Computed properties of Pd6Ga (R-3)

This crystal was built from Au6In (R-3) by replacing Au by Pd, then replacing In by Ga.

Our DFT code relaxed the cell in r2SCAN, with our DFT code's soft PAW datasets, plane waves to 500 eV, Gaussian smearing of 0.1 eV. A copy was also relaxed with the hybrid HSE06 (our DFT code), PBEsol (our DFT code) and the machine-learned potential MACE-MPA-0.

Computing times, on virtual CPUs of a shared AMD EPYC server
Method | k-points | One run
r2SCAN (our DFT code) | 14×14×14 | 2.1 min on 2 CPUs
r2SCAN (VASP) | 14×14×14 | not given
PBEsol (our DFT code) | 14×14×14 | 84 s on 2 CPUs
r2SCAN+D3(BJ) (our DFT code) | 14×14×14 | 87 s on 2 CPUs
HSE06 (our DFT code) | 11×11×11 | 49 s on 16 CPUs
HISS (our DFT code) | 11×11×11 | 73 s on 16 CPUs
MACE-MPA-0 | n/a | under 1 s on 1 CPU
One run is the wall time to compute the 7-atom cell from scratch, at fixed geometry with those k-points, plus any analysis of its bands, orbitals and charges, which differs between methods.

A machine-learned potential finds that this structure, once disturbed, distorts and gains at least 52 meV per atom. HSE06 tends to make a metal's bands too wide and its moments too large, so a GGA is often nearer to measurement. The density of states is a broadened average over interpolated bands, and can be 20% or more from the value at the Fermi level itself.

The crystal is trigonal (R-3). Its primitive cell in POSCAR format:
Pd6Ga
1.0
0 0 2.7728
5.7134 3.2986 0.9243
-5.7134 3.2986 0.9243
Ga Pd
1 6
Direct
0 0 0
0.2367 0.2705 0.8531
0.7633 0.7295 0.1469
0.5072 0.5826 0.7295
0.4928 0.4174 0.2705
0.0898 0.1469 0.4174
0.9102 0.8531 0.5826

Method | Formation energy (eV/atom) | Volume per atom (Å³) | Density of states at E_F (states/eV per atom) | Highest phonon at Γ (cm⁻¹)
r2SCAN | −0.217 | 14.93 | 0.85 | n/a
HSE06 | −0.316 | 14.98 | 0.56 | n/a
PBEsol | −0.209 | 14.58 | 0.91 | 225
MACE-MPA-0 | −0.220 | 15.51 | n/a | 202

It has no band gap in r2SCAN, and the states at the Fermi level are mainly Pd d. It has none in HSE06 or HISS either.

At 0 K, PBEsol finds it unstable against strain.